Relaxed structures: Hf2Zr2Al2C5

In Hf2Zr2Al2C5, one Al atom in 6 (4-fold site) was replaced by Si or Fe. All runs used one cell of 33 atoms, in which the atoms and the lattice relaxed.

Hf2Zr2Al2C5 (Cm), relaxed in r2SCAN (VASP):
{"group": "Cm", "cell": {"a": 5.847, "b": 3.375, "c": 15.013, "beta": 97.46}, "sites": [["Al", "2a", 0.0813, 0, 0.2439], ["Al", "2a", 0.1965, 0, 0.5894], ["C", "2a", 0.0022, 0, 0.0067], ["C", "2a", 0.125, 0, 0.3747], ["C", "2a", 0.2292, 0.5, 0.1875], ["C", "2a", 0.2753, 0, 0.826], ["C", "2a", 0.3618, 0.5, 0.5854], ["Hf", "2a", 0.1397, 0.5, 0.9196], ["Hf", "2a", 0.3641, 0, 0.0928], ["Zr", "2a", 0.3095, 0.5, 0.4281], ["Zr", "2a", 0.4153, 0.5, 0.7459]]}

Hf2Zr2Al2C5 (Cm), relaxed in PBEsol (VASP):
{"group": "Cm", "cell": {"a": 5.826, "b": 3.363, "c": 14.881, "beta": 97.5}, "sites": [["Al", "2a", 0.3038, 0.5, 0.4113], ["Al", "2a", 0.4189, 0.5, 0.7565], ["C", "2a", 0.1378, 0, 0.4133], ["C", "2a", 0.2248, 0.5, 0.1746], ["C", "2a", 0.2709, 0, 0.8128], ["C", "2a", 0.3747, 0.5, 0.6242], ["C", "2a", 0.4979, 0.5, 0.9937], ["Hf", "2a", 0.136, 0.5, 0.9077], ["Hf", "2a", 0.3603, 0, 0.0807], ["Zr", "2a", 0.0846, 0, 0.2542], ["Zr", "2a", 0.1903, 0, 0.571]]}

Si substituting for Al (4-fold site) in Hf2Zr2Al2C5 (Cm), 1 in 6, relaxed in r2SCAN (VASP):
33
Lattice="5.0485 -2.9147 -0.0004 5.0485 2.9148 -0.0002 -1.6836 0.9721 14.8515" pbc="T T T"
Hf 5.051 -0.964 1.207
Hf 3.367 1.942 1.207
Hf 6.727 1.937 1.207
C 5.047 0.972 2.543
C 3.366 -1.943 2.592
C 1.683 0.971 2.592
Zr 3.381 0.009 3.778
Zr 6.715 0.01 3.782
Zr 5.049 2.897 3.778
Al 3.366 -1.943 6.126
Al 1.683 0.971 6.127
Al 5.048 0.972 6.063
C 0 0.01 6.181
C 3.357 -0.005 6.18
C 6.74 -0.005 6.179
Zr 3.402 0.021 8.501
Zr 6.695 0.021 8.5
Zr 5.048 2.873 8.501
C 3.365 -1.943 9.24
C 1.682 0.972 9.24
C 5.049 0.972 9.474
Al 3.365 -1.941 11.188
Al 1.681 0.971 11.188
Si 5.049 0.972 11.283
C 3.436 0.042 11.994
C 6.66 0.041 11.994
C 5.047 2.833 11.994
Hf 1.683 -0.97 13.503
Hf 5.048 -0.973 13.503
Hf 3.363 1.945 13.495
C 1.683 0.973 14.724
C 5.047 0.973 14.73
C 8.413 0.971 14.723

Si substituting for Al (4-fold site) in Hf2Zr2Al2C5 (Cm), 1 in 6, relaxed in PBEsol (VASP):
33
Lattice="5.0295 -2.9038 -0.0005 5.0295 2.9038 -0.0003 -1.6776 0.9686 14.7253" pbc="T T T"
Hf 5.033 -0.962 1.196
Hf 3.353 1.936 1.197
Hf 6.702 1.93 1.196
C 5.028 0.969 2.536
C 3.353 -1.935 2.58
C 1.676 0.967 2.58
Zr 3.367 0.008 3.747
Zr 5.029 2.887 3.747
Zr 6.691 0.009 3.751
Al 5.029 0.968 6.019
Al 3.353 -1.936 6.088
C 0 0.008 6.105
C 3.346 -0.004 6.105
C 6.713 -0.004 6.103
Al 1.677 0.968 6.088
Zr 3.396 0.025 8.416
Zr 6.662 0.025 8.415
Zr 5.029 2.854 8.416
C 3.353 -1.936 9.137
C 1.676 0.968 9.138
C 5.029 0.968 9.396
Al 3.352 -1.934 11.093
Al 1.674 0.968 11.093
Si 5.029 0.968 11.203
C 3.418 0.039 11.9
C 6.639 0.039 11.901
C 5.028 2.828 11.9
Hf 1.68 -0.965 13.389
Hf 5.028 -0.972 13.389
Hf 3.347 1.939 13.383
C 1.676 0.969 14.61
C 5.027 0.969 14.614
C 8.381 0.968 14.609

Fe substituting for Al (4-fold site) in Hf2Zr2Al2C5 (Cm), 1 in 6, relaxed in r2SCAN (VASP):
33
Lattice="5.0611 -2.922 -0.0009 5.0613 2.9224 -0.0004 -1.6889 0.9751 14.713" pbc="T T T"
Hf 1.684 -0.97 1.155
Hf 5.056 -0.973 1.155
Hf 3.383 1.943 1.157
C 5.06 0.975 2.545
C 3.375 -1.948 2.57
C 1.688 0.973 2.57
Zr 3.38 0.002 3.737
Zr 6.742 0.004 3.741
Zr 5.062 2.916 3.737
Al 5.059 0.975 6.05
Al 3.374 -1.947 6.074
C -0.001 0.009 6.123
C 3.366 -0.004 6.123
C 6.755 -0.003 6.115
Al 1.686 0.973 6.074
Zr 3.423 0.03 8.426
Zr 6.697 0.03 8.424
Zr 5.06 2.865 8.426
C 1.686 0.976 9.14
C 8.433 0.975 9.14
C 5.061 0.974 9.5
Al 3.372 -1.946 11.084
Al 1.684 0.975 11.085
Fe 5.06 0.975 11.243
C 3.396 0.015 11.909
C 6.723 0.015 11.91
C 5.059 2.896 11.909
Hf 5.059 -0.968 13.303
Hf 3.375 1.948 13.298
Hf 6.742 1.947 13.303
C 3.372 -1.947 14.599
C 1.686 0.975 14.6
C 5.059 0.976 14.589

Fe substituting for Al (4-fold site) in Hf2Zr2Al2C5 (Cm), 1 in 6, relaxed in PBEsol (VASP):
33
Lattice="5.0393 -2.9095 -0.0011 5.0398 2.9102 -0.0006 -1.6822 0.9712 14.5829" pbc="T T T"
Hf 1.677 -0.968 1.146
Hf 5.037 -0.968 1.145
Hf 3.366 1.936 1.147
C 5.039 0.971 2.527
C 3.36 -1.94 2.551
C 1.681 0.97 2.552
Zr 3.366 0.002 3.703
Zr 6.713 0.004 3.707
Zr 5.041 2.904 3.703
Al 3.359 -1.939 6.032
C 3.353 -0.003 6.05
C 6.724 -0.002 6.045
Al 1.679 0.97 6.032
Al 5.038 0.971 5.991
C -0.001 0.007 6.05
Zr 3.416 0.035 8.339
Zr 6.661 0.034 8.337
Zr 5.038 2.844 8.339
C 3.358 -1.939 9.041
C 1.678 0.971 9.042
C 5.039 0.97 9.44
Al 3.356 -1.937 10.988
Al 1.676 0.972 10.989
Fe 5.037 0.972 11.169
C 3.396 0.024 11.805
C 6.679 0.024 11.806
C 5.037 2.867 11.805
Hf 1.68 -0.966 13.192
Hf 5.036 -0.971 13.192
Hf 3.353 1.944 13.188
C 3.357 -1.938 14.475
C 1.678 0.972 14.475
C 5.037 0.972 14.463
